Relaxed structures: MgZnO2

The crystal structure of MgZnO2 was changed from R3m to R-3m or P3m1. The composition was held, and the atoms and the lattice relaxed within each structure's symmetry.

MgZnO2 (R3m), relaxed in PBE+D3(BJ) (SIESTA):
{"group": "R3m", "cell": {"a": 3.25, "c": 31.729}, "sites": [["Mg", "3a", 0, 0, 0.0007], ["Mg", "3a", 0, 0, 0.2503], ["O", "3a", 0, 0, 0.1877], ["O", "3a", 0, 0, 0.4372], ["O", "3a", 0, 0, 0.687], ["O", "3a", 0, 0, 0.9378], ["Zn", "3a", 0, 0, 0.4997], ["Zn", "3a", 0, 0, 0.7496]]}

MgZnO2 (R-3m), relaxed in LDA (VASP):
{"group": "R-3m", "cell": {"a": 2.974, "c": 14.445}, "sites": [["Mg", "3a", 0, 0, 0], ["O", "6c", 0, 0, 0.2523], ["Zn", "3b", 0, 0, 0.5]]}

MgZnO2 (P3m1), relaxed in LDA (VASP):
{"group": "P3m1", "cell": {"a": 3.232, "c": 5.069}, "sites": [["Mg", "1b", "1/3", "2/3", 0.4962], ["O", "1b", "1/3", "2/3", 0.8845], ["O", "1c", "2/3", "1/3", 0.3887], ["Zn", "1c", "2/3", "1/3", 0.0025]]}

MgZnO2 (P3m1), relaxed in PBE+D3(BJ) (SIESTA):
{"group": "P3m1", "cell": {"a": 3.299, "c": 5.118}, "sites": [["Mg", "1b", "1/3", "2/3", 0.4942], ["O", "1b", "1/3", "2/3", 0.8857], ["O", "1c", "2/3", "1/3", 0.3911], ["Zn", "1c", "2/3", "1/3", 0.001]]}
